Relaxed structures: Mn2GaSi

In Mn2GaSi, the spins of the Mn atoms were started parallel, alternating in sign from one plane of Mn to the next, or absent. Indices refer to the conventional cell of the ordered crystal (Pmn21). The atoms, the lattice and the sizes of the moments relaxed in each state.

Mn2GaSi (Pmn21), spins ferromagnetic, relaxed in PBE (GPAW):
{"group": "Pmn2_1", "cell": {"a": 3.853, "b": 5.675, "c": 4.811}, "sites": [["Ga", "2a", 0, 0.6973, 0.6629], ["Mn", "2a", 0, 0.0716, 0.3545], ["Mn", "2a", 0, 0.5846, 0.1444], ["Si", "2a", 0, 0.2013, 0.8383]]}

Mn2GaSi (started in Pmn21), spins alternating (100) planes, relaxed in PBE (GPAW):
{"group": "Pm", "cell": {"a": 4.754, "b": 4.072, "c": 5.301, "beta": 90.0}, "sites": [["Ga", "1a", 0.3226, 0, 0.3047], ["Ga", "1b", 0.8223, 0.5, 0.6955], ["Mn", "1a", 0.672, 0, 0.9366], ["Mn", "1a", 0.8309, 0, 0.4161], ["Mn", "1b", 0.1725, 0.5, 0.0634], ["Mn", "1b", 0.3305, 0.5, 0.5838], ["Si", "1a", 0.1744, 0, 0.7987], ["Si", "1b", 0.6747, 0.5, 0.2012]]}

Mn2GaSi (Pmn21), no spin, relaxed in PBE (GPAW):
{"group": "Pmn2_1", "cell": {"a": 3.968, "b": 5.364, "c": 4.634}, "sites": [["Ga", "2a", 0, 0.698, 0.6754], ["Mn", "2a", 0, 0.0635, 0.3374], ["Mn", "2a", 0, 0.5774, 0.1623], ["Si", "2a", 0, 0.2032, 0.8249]]}
